Crystal record: KRhCl6 (R-3)

This crystal was built from KRhF6 (R-3) by replacing F by Cl.

Method
r2SCAN: meta-GGA DFT (VASP), gave the structure
PBEsol: plane-wave DFT (GPAW), relaxed for itself
SevenNet-0: machine-learned potential, relaxed for itself
BEEF-vdW: plane-wave DFT (VASP), relaxed for itself

Computing times, on virtual CPUs of a shared Intel Xeon server
Method | k-points | One run
r2SCAN (VASP) | 6×6×6 | not given
r2SCAN (GPAW) | 6×6×6 | 3.1 min on 8 CPUs
PBEsol (GPAW) | 6×6×6 | 3.2 min on 2 CPUs
BEEF-vdW (VASP) | 6×6×6 | not given
r2SCAN+SOC (VASP) | 6×6×6 | not given
rSCAN (Quantum ESPRESSO) | 6×6×6 | not given
HSE06 (VASP) | 4×4×4 | not given
SevenNet-0 | n/a | under 1 s on 1 CPU
PBEsol+DMFT (w2dynamics) | 6×6×6 | not given
One run is the wall time to compute the 8-atom cell from scratch, at fixed geometry with those k-points, plus any analysis of its bands, orbitals and charges, which differs between methods. DMFT's k-points and times are for primitive cells, which can have fewer atoms, and one run covers its bands and all the iterations of its loop.

A machine-learned potential finds that this structure, once disturbed, distorts and gains at least 12 meV per atom. BEEF-vdW is a GGA with nonlocal correlation for dispersion forces, fitted with surface chemistry in mind. The density of states is a broadened average over interpolated bands, and can be 20% or more from the value at the Fermi level itself. A review of the runs doubts the band gap and density of states from PBEsol (SIESTA), PBEsol (GPAW), BEEF-vdW (VASP), r2SCAN (VASP), r2SCAN+SOC (VASP), rSCAN (Quantum ESPRESSO) and HSE06 (VASP), as a missing or small moment may come from starting with too little spin, or none.

Structure
The crystal is trigonal, R-3 (No. 148, hexagonal axes), with a = 8.903 Å, c = 8.358 Å. Its sites are Cl 18f (0.1481, 0.4403, 0.004); K 3a (0, 0, 0); Rh 3b (0, 0, 1/2).

Properties
Property | Method and value
Formation energy (eV/atom) | r2SCAN gives −0.918, PBEsol gives −0.817, SevenNet-0 gives −0.900, BEEF-vdW gives −0.862
Volume per atom (Å³) | r2SCAN gives 23.90, PBEsol gives 22.94, SevenNet-0 gives 28.87, BEEF-vdW gives 26.74
Density of states at E_F (states/eV per atom) | r2SCAN gives 1.01, PBEsol gives 0.98, BEEF-vdW gives 1.34
Highest phonon at Γ (cm⁻¹) | SevenNet-0 gives 322

It has no band gap in r2SCAN, and the states at the Fermi level are mainly Cl p and Rh d. Dynamical mean-field theory (PBEsol+DMFT in w2dynamics; U = 4.5 eV and J = 0.67 eV on Rh d; a static U of 4 eV on Cl p) describes the paramagnet at 600 K. Such results depend on U and J, and some true Mott insulators stay metals. The paramagnet is a Fermi liquid. It has a mass enhancement of 1.1 and no large unscreened d moment.

Stability
At 0 K, local-orbital PBEsol in the program SIESTA finds almost no stiffness against one strain.